Crystal record: Cr4Tl13Si4 (Imm2)

The starting structure is that of Cr4Al13Si4 (F-43m), with Al replaced by Tl.

Method
VASP relaxed the atoms and the lattice in PBE, with PBE PAW potentials (Si, Cr_pv, Tl_d), a 520 eV cutoff, Gaussian smearing of 0.1 eV and 4×4×4 k-points along the computed cell's own vectors. The spins are collinear and spin–orbit coupling is left out, so no moment has an orbital part. An atom's moment is the part within a sphere round it, so the atoms' moments needn't add up to the cell's. In a test, such moments on V to Ni lay typically 0.2 to 0.4 μB from measured ordered moments. In a test, a search of spin orders like the one below ended with antiparallel spins for three in four known antiferromagnets, and with parallel ones for seven in eight ferromagnets.

Computing times, on virtual CPUs of a shared server
Method | k-points | Work | Runs | Total CPU time
PBE (VASP) | 4×4×4 | 1 cell of 21 atoms, relaxed | 9 | 9 h
A total includes any relaxation, mostly from another method's geometry, and further runs for band edges, spin states, other properties or references, whose cells and meshes can differ.

The relaxed crystal lies within 0.1 Å of the higher symmetry I-4m2. In a test of crystals so near a higher symmetry, about one in twenty had stopped over 1 meV per atom short of its minimum. The PBE formation energy is against the pure elements, each relaxed by the same method, and has no fitted corrections. In a test on known compounds, such values lay typically 0.05 eV per atom from measured enthalpies, and over 0.18 in one case of ten.

Structure
The crystal is orthorhombic, Imm2 (No. 44), with a = 9.031 Å, b = 9.033 Å, c = 12.792 Å. These and the sites are of the conventional cell, and the computed one has 21 atoms.

Element | Site | Position | Spin moment in PBE (μB)
Si | 4d | 0, 0.2274, 0.1326 | −0.04
Si | 4c | 0.2263, 0, 0.3673 | 0.04
Cr | 4d | 0, 0.1583, 0.3250 | −3.05
Cr | 4c | 0.1570, 0, 0.1749 | 3.06
Tl | 2b | 1/2, 0, 0.4999 | 0.00
Tl | 8e | 0.3044, 0.1956, 0.0001 | 0.00
Tl | 2b | 0, 1/2, 0.2990 | 0.00
Tl | 2b | 1/2, 0, 0.2016 | 0.00
Tl | 8e | 0.3082, 0.3082, 0.2500 | 0.00
Tl | 2a | 0, 0, 0.5552 | 0.00
Tl | 2a | 0, 0, 0.9447 | 0.00

Results
Net spin moment of the 21-atom cell: PBE gives 0.02 μB
Formation energy: PBE gives 0.275 eV/atom
Volume: PBE gives 24.85 Å³ per atom

In PBE the state given has antiparallel spins that cancel, and no gap or one of under 0.1 eV. Its spins started with sizes of 3 μB on Cr. The crystal was first relaxed from a start with parallel spins, and two other patterns of signs were then tried at that geometry. The lower lay 46 meV per atom of Cr below the first state, so it was relaxed in its turn and is the one given. The first had parallel spins, with a net moment of 8.67 μB for this cell. An order that wasn't tried may lie lower. The relaxation kept the symmetry of the atoms and their starting spins. Any distortions of under 0.02 Å were then averaged out. The crystal started in the space group F-43m and ended in Imm2. That change may belong to this one state at 0 K, and need not be seen in a sample.

As the formation energy is positive, the crystal is unstable against its elements in this method.